Relaxed structures: TiMo5Al2

In TiMo5Al2, one Al atom in 8 was replaced by Zn or Ga. All runs used one cell of 32 atoms, in which the atoms and the lattice relaxed.

TiMo5Al2 (R-3m), relaxed in r2SCAN+SOC:
{"group": "R-3m", "cell": {"a": 4.433, "c": 21.694}, "sites": [["Al", "6c", 0, 0, 0.2531], ["Mo", "3b", 0, 0, 0.5], ["Mo", "6c", 0, 0, 0.127], ["Mo", "6c", 0, 0, 0.3784], ["Ti", "3a", 0, 0, 0]]}

Zn substituting for Al in TiMo5Al2 (R-3m), 1 in 8, relaxed in r2SCAN:
{"group": "R3m", "cell": {"a": 8.86, "c": 21.691}, "sites": [["Al", "3a", 0, 0, 0.7472], ["Al", "9b", 0.1672, 0.3343, 0.587], ["Al", "9b", 0.1673, 0.3345, 0.0801], ["Mo", "3a", 0, 0, 0.1259], ["Mo", "3a", 0, 0, 0.3761], ["Mo", "3a", 0, 0, 0.4993], ["Mo", "3a", 0, 0, 0.6214], ["Mo", "3a", 0, 0, 0.8735], ["Mo", "9b", 0.0003, 0.5002, 0.1277], ["Mo", "9b", 0.0005, 0.5003, 0.4999], ["Mo", "9b", 0.1671, 0.3342, 0.2064], ["Mo", "9b", 0.1674, 0.3348, 0.712], ["Mo", "9b", 0.1692, 0.3385, 0.9548], ["Ti", "3a", 0, 0, 0.9992], ["Ti", "9b", 0.1684, 0.3369, 0.3343], ["Zn", "3a", 0, 0, 0.2505]]}

Zn substituting for Al in TiMo5Al2 (R-3m), 1 in 8, relaxed in PBEsol:
{"group": "R3m", "cell": {"a": 8.807, "c": 21.548}, "sites": [["Al", "3a", 0, 0, 0.2473], ["Al", "9b", 0.167, 0.334, 0.0866], ["Al", "9b", 0.1671, 0.3342, 0.5803], ["Mo", "3a", 0, 0, 0.1217], ["Mo", "3a", 0, 0, 0.3736], ["Mo", "3a", 0, 0, 0.6264], ["Mo", "3a", 0, 0, 0.8763], ["Mo", "3a", 0, 0, 0.9994], ["Mo", "9b", 0.0003, 0.5001, 0.6275], ["Mo", "9b", 0.0007, 0.5004, 0.9999], ["Mo", "9b", 0.1667, 0.3334, 0.7065], ["Mo", "9b", 0.1673, 0.3346, 0.2117], ["Mo", "9b", 0.1687, 0.3375, 0.455], ["Ti", "3a", 0, 0, 0.4994], ["Ti", "9b", 0.1681, 0.3362, 0.8341], ["Zn", "3a", 0, 0, 0.7512]]}

Ga substituting for Al in TiMo5Al2 (R-3m), 1 in 8, relaxed in r2SCAN:
{"group": "R3m", "cell": {"a": 8.864, "c": 21.691}, "sites": [["Al", "3a", 0, 0, 0.2473], ["Al", "9b", 0.0001, 0.5001, 0.7531], ["Al", "9b", 0.0003, 0.5001, 0.2468], ["Ga", "3a", 0, 0, 0.7536], ["Mo", "3a", 0, 0, 0.1219], ["Mo", "3a", 0, 0, 0.3737], ["Mo", "3a", 0, 0, 0.6271], ["Mo", "3a", 0, 0, 0.8783], ["Mo", "3a", 0, 0, 0], ["Mo", "9b", 0.0005, 0.5003, 0.3729], ["Mo", "9b", 0.0006, 0.5003, 0.6271], ["Mo", "9b", 0.0011, 0.5005, 0.9997], ["Mo", "9b", 0.1667, 0.3335, 0.2116], ["Mo", "9b", 0.1669, 0.3338, 0.4547], ["Ti", "3a", 0, 0, 0.5], ["Ti", "9b", 0.1669, 0.3337, 0.8335]]}

Ga substituting for Al in TiMo5Al2 (R-3m), 1 in 8, relaxed in PBEsol:
{"group": "R3m", "cell": {"a": 8.812, "c": 21.555}, "sites": [["Al", "3a", 0, 0, 0.2476], ["Al", "9b", 0.0004, 0.5002, 0.7528], ["Al", "9b", 0.0006, 0.5003, 0.247], ["Ga", "3a", 0, 0, 0.7538], ["Mo", "3a", 0, 0, 0.0002], ["Mo", "3a", 0, 0, 0.1223], ["Mo", "3a", 0, 0, 0.3738], ["Mo", "3a", 0, 0, 0.6276], ["Mo", "3a", 0, 0, 0.8783], ["Mo", "9b", 0.0001, 0.5, 0.8779], ["Mo", "9b", 0.0007, 0.5004, 0.6269], ["Mo", "9b", 0.0011, 0.5005, 0.373], ["Mo", "9b", 0.0015, 0.5007, 0.9995], ["Mo", "9b", 0.1668, 0.3335, 0.455], ["Ti", "3a", 0, 0, 0.5001], ["Ti", "9b", 0.1667, 0.3335, 0.8334]]}

Ga substituting for Al in TiMo5Al2 (R-3m), 1 in 8, relaxed in r2SCAN+SOC:
{"group": "R3m", "cell": {"a": 8.864, "c": 21.69}, "sites": [["Al", "3a", 0, 0, 0.2472], ["Al", "9b", 0.0001, 0.5, 0.7531], ["Al", "9b", 0.0002, 0.5001, 0.2468], ["Ga", "3a", 0, 0, 0.7536], ["Mo", "3a", 0, 0, 0.1219], ["Mo", "3a", 0, 0, 0.3736], ["Mo", "3a", 0, 0, 0.6272], ["Mo", "3a", 0, 0, 0.8783], ["Mo", "3a", 0, 0, 0.9999], ["Mo", "9b", 0.0005, 0.5002, 0.6271], ["Mo", "9b", 0.0005, 0.5002, 0.3729], ["Mo", "9b", 0.001, 0.5005, 0.9997], ["Mo", "9b", 0.1668, 0.3336, 0.2115], ["Mo", "9b", 0.1669, 0.3338, 0.4548], ["Ti", "3a", 0, 0, 0.5], ["Ti", "9b", 0.1669, 0.3337, 0.8335]]}
